Crystal record: BaGe7As12 (R-3)

BaGe7As12 was built from BaGe7P12 (R-3) by replacing P by As.

We optimised the atoms and lattice with plane-wave r2SCAN in VASP, keeping the symmetry. We then ran the hybrid HSE06 (VASP) on the result. For comparison we relaxed it with PBEsol (GPAW) and the machine-learned potential SevenNet-l3i5.

Computing times, on virtual CPUs of a shared AMD EPYC server
Method | k-points | One run
r2SCAN (VASP) | 3×3×3 | not given
r2SCAN (GPAW) | 3×3×3 | 4.8 min on 6 CPUs
PBEsol (GPAW) | 3×3×3 | 2.3 min on 2 CPUs
SCAN+rVV10 (VASP) | 3×3×3 | not given
HSE06 (VASP) | 2×2×2 | not given
SevenNet-l3i5 | n/a | 1 s on 1 CPU
One run is the wall time to compute the 20-atom cell from scratch, at fixed geometry with those k-points, plus any analysis of its bands, orbitals and charges, which differs between methods.

Property | r2SCAN | HSE06 | PBEsol | SevenNet-l3i5
Band gap (eV) | 0.96 | 1.24 | 0.65 | n/a
Formation energy (eV/atom) | −0.212 | n/a | −0.143 | −0.152
Volume per atom (Å³) | 24.55 | n/a | 23.73 | 25.56
Bulk modulus (GPa) | n/a | n/a | n/a | 25
Harmonic-mean electron mass (m_e) | 0.505 | n/a | 0.440 | n/a
Harmonic-mean hole mass (m_e) | 0.45 | n/a | 0.41 | n/a

In r2SCAN the gap is indirect; the valence edge is mainly As p; the conduction edge is mainly As p and Ge s.

At 0 K, SevenNet-l3i5 finds no imaginary vibration at the zone centre.

Trigonal, R-3 (No. 148, hexagonal axes), with a = 13.272 Å, c = 9.654 Å
As 18f (0.0915, 0.3229, 0.039), 18f (0.1670, 0.1050, 0.313)
Ge 3b (0, 0, 1/2), 18f (0.0295, 0.5981, 0.044)
Ba 3a (0, 0, 0)